Relaxed structures: Hf4IrAu

A uniaxial stress strained Hf4IrAu along [001]. Positive strain is tensile. The atoms and the rest of the lattice relaxed, so that the only stress is the imposed one.

Hf4IrAu (P4/mmm), relaxed in LDA (VASP):
{"group": "P4/mmm", "cell": {"a": 3.207, "c": 10.843}, "sites": [["Au", "1d", 0.5, 0.5, 0.5], ["Hf", "2g", 0, 0, 0.3322], ["Hf", "2h", 0.5, 0.5, 0.1498], ["Ir", "1a", 0, 0, 0]]}

Hf4IrAu (P4/mmm), relaxed in r2SCAN-L (VASP):
{"group": "P4/mmm", "cell": {"a": 3.249, "c": 11.148}, "sites": [["Au", "1d", 0.5, 0.5, 0.5], ["Hf", "2g", 0, 0, 0.3314], ["Hf", "2h", 0.5, 0.5, 0.1495], ["Ir", "1a", 0, 0, 0]]}

Hf4IrAu (P4/mmm), +1% uniaxial strain along [001], relaxed in r2SCAN (our DFT code):
{"group": "P4/mmm", "cell": {"a": 3.231, "c": 11.244}, "sites": [["Au", "1d", 0.5, 0.5, 0.5], ["Hf", "2g", 0, 0, 0.3319], ["Hf", "2h", 0.5, 0.5, 0.1493], ["Ir", "1a", 0, 0, 0]]}

Hf4IrAu (P4/mmm), +1% uniaxial strain along [001], relaxed in PBEsol (our DFT code):
{"group": "P4/mmm", "cell": {"a": 3.217, "c": 11.096}, "sites": [["Au", "1d", 0.5, 0.5, 0.5], ["Hf", "2g", 0, 0, 0.3319], ["Hf", "2h", 0.5, 0.5, 0.1493], ["Ir", "1a", 0, 0, 0]]}

Hf4IrAu (P4/mmm), +1% uniaxial strain along [001], relaxed in LDA (VASP):
{"group": "P4/mmm", "cell": {"a": 3.195, "c": 10.951}, "sites": [["Au", "1d", 0.5, 0.5, 0.5], ["Hf", "2g", 0, 0, 0.3321], ["Hf", "2h", 0.5, 0.5, 0.1497], ["Ir", "1a", 0, 0, 0]]}

Hf4IrAu (P4/mmm), +1% uniaxial strain along [001], relaxed in r2SCAN-L (VASP):
{"group": "P4/mmm", "cell": {"a": 3.237, "c": 11.259}, "sites": [["Au", "1d", 0.5, 0.5, 0.5], ["Hf", "2g", 0, 0, 0.3311], ["Hf", "2h", 0.5, 0.5, 0.1494], ["Ir", "1a", 0, 0, 0]]}

Hf4IrAu (P4/mmm), +1% uniaxial strain along [001], relaxed in HSE06 (our DFT code):
{"group": "P4/mmm", "cell": {"a": 3.201, "c": 11.553}, "sites": [["Au", "1d", 0.5, 0.5, 0.5], ["Hf", "2g", 0, 0, 0.3297], ["Hf", "2h", 0.5, 0.5, 0.1487], ["Ir", "1a", 0, 0, 0]]}

Hf4IrAu (P4/mmm), +2% uniaxial strain along [001], relaxed in r2SCAN (our DFT code):
{"group": "P4/mmm", "cell": {"a": 3.22, "c": 11.356}, "sites": [["Au", "1d", 0.5, 0.5, 0.5], ["Hf", "2g", 0, 0, 0.3316], ["Hf", "2h", 0.5, 0.5, 0.1491], ["Ir", "1a", 0, 0, 0]]}

Hf4IrAu (P4/mmm), +2% uniaxial strain along [001], relaxed in PBEsol (our DFT code):
{"group": "P4/mmm", "cell": {"a": 3.205, "c": 11.206}, "sites": [["Au", "1d", 0.5, 0.5, 0.5], ["Hf", "2g", 0, 0, 0.3318], ["Hf", "2h", 0.5, 0.5, 0.1492], ["Ir", "1a", 0, 0, 0]]}

Hf4IrAu (P4/mmm), +2% uniaxial strain along [001], relaxed in LDA (VASP):
{"group": "P4/mmm", "cell": {"a": 3.184, "c": 11.059}, "sites": [["Au", "1d", 0.5, 0.5, 0.5], ["Hf", "2g", 0, 0, 0.332], ["Hf", "2h", 0.5, 0.5, 0.1495], ["Ir", "1a", 0, 0, 0]]}

Hf4IrAu (P4/mmm), +2% uniaxial strain along [001], relaxed in r2SCAN-L (VASP):
{"group": "P4/mmm", "cell": {"a": 3.226, "c": 11.371}, "sites": [["Au", "1d", 0.5, 0.5, 0.5], ["Hf", "2g", 0, 0, 0.3307], ["Hf", "2h", 0.5, 0.5, 0.1492], ["Ir", "1a", 0, 0, 0]]}

Hf4IrAu (P4/mmm), +2% uniaxial strain along [001], relaxed in HSE06 (our DFT code):
{"group": "P4/mmm", "cell": {"a": 3.191, "c": 11.668}, "sites": [["Au", "1d", 0.5, 0.5, 0.5], ["Hf", "2g", 0, 0, 0.3295], ["Hf", "2h", 0.5, 0.5, 0.1484], ["Ir", "1a", 0, 0, 0]]}

Hf4IrAu (P4/mmm), +3% uniaxial strain along [001], relaxed in r2SCAN (our DFT code):
{"group": "P4/mmm", "cell": {"a": 3.208, "c": 11.467}, "sites": [["Au", "1d", 0.5, 0.5, 0.5], ["Hf", "2g", 0, 0, 0.3313], ["Hf", "2h", 0.5, 0.5, 0.1489], ["Ir", "1a", 0, 0, 0]]}

Hf4IrAu (P4/mmm), +3% uniaxial strain along [001], relaxed in PBEsol (our DFT code):
{"group": "P4/mmm", "cell": {"a": 3.194, "c": 11.316}, "sites": [["Au", "1d", 0.5, 0.5, 0.5], ["Hf", "2g", 0, 0, 0.3316], ["Hf", "2h", 0.5, 0.5, 0.1491], ["Ir", "1a", 0, 0, 0]]}

Hf4IrAu (P4/mmm), +3% uniaxial strain along [001], relaxed in LDA (VASP):
{"group": "P4/mmm", "cell": {"a": 3.172, "c": 11.168}, "sites": [["Au", "1d", 0.5, 0.5, 0.5], ["Hf", "2g", 0, 0, 0.3318], ["Hf", "2h", 0.5, 0.5, 0.1494], ["Ir", "1a", 0, 0, 0]]}

Hf4IrAu (P4/mmm), +3% uniaxial strain along [001], relaxed in r2SCAN-L (VASP):
{"group": "P4/mmm", "cell": {"a": 3.214, "c": 11.482}, "sites": [["Au", "1d", 0.5, 0.5, 0.5], ["Hf", "2g", 0, 0, 0.3303], ["Hf", "2h", 0.5, 0.5, 0.1489], ["Ir", "1a", 0, 0, 0]]}

Hf4IrAu (P4/mmm), +3% uniaxial strain along [001], relaxed in HSE06 (our DFT code):
{"group": "P4/mmm", "cell": {"a": 3.181, "c": 11.782}, "sites": [["Au", "1d", 0.5, 0.5, 0.5], ["Hf", "2g", 0, 0, 0.3293], ["Hf", "2h", 0.5, 0.5, 0.1481], ["Ir", "1a", 0, 0, 0]]}

Hf4IrAu (P4/mmm), +3% uniaxial strain along [001], other dimensions held, relaxed in r2SCAN (our DFT code):
{"group": "P4/mmm", "cell": {"a": 3.243, "c": 11.467}, "sites": [["Au", "1d", 0.5, 0.5, 0.5], ["Hf", "2g", 0, 0, 0.3312], ["Hf", "2h", 0.5, 0.5, 0.1485], ["Ir", "1a", 0, 0, 0]]}

Hf4IrAu (P4/mmm), +3% uniaxial strain along [001], other dimensions held, relaxed in PBEsol (our DFT code):
{"group": "P4/mmm", "cell": {"a": 3.229, "c": 11.316}, "sites": [["Au", "1d", 0.5, 0.5, 0.5], ["Hf", "2g", 0, 0, 0.3314], ["Hf", "2h", 0.5, 0.5, 0.1485], ["Ir", "1a", 0, 0, 0]]}

Hf4IrAu (P4/mmm), +3% uniaxial strain along [001], other dimensions held, relaxed in LDA (VASP):
{"group": "P4/mmm", "cell": {"a": 3.207, "c": 11.168}, "sites": [["Au", "1d", 0.5, 0.5, 0.5], ["Hf", "2g", 0, 0, 0.3317], ["Hf", "2h", 0.5, 0.5, 0.1488], ["Ir", "1a", 0, 0, 0]]}

Hf4IrAu (P4/mmm), +3% uniaxial strain along [001], other dimensions held, relaxed in r2SCAN-L (VASP):
{"group": "P4/mmm", "cell": {"a": 3.249, "c": 11.482}, "sites": [["Au", "1d", 0.5, 0.5, 0.5], ["Hf", "2g", 0, 0, 0.3301], ["Hf", "2h", 0.5, 0.5, 0.1485], ["Ir", "1a", 0, 0, 0]]}

Hf4IrAu (P4/mmm), +3% uniaxial strain along [001], other dimensions held, relaxed in HSE06 (our DFT code):
{"group": "P4/mmm", "cell": {"a": 3.213, "c": 11.782}, "sites": [["Au", "1d", 0.5, 0.5, 0.5], ["Hf", "2g", 0, 0, 0.3289], ["Hf", "2h", 0.5, 0.5, 0.1478], ["Ir", "1a", 0, 0, 0]]}
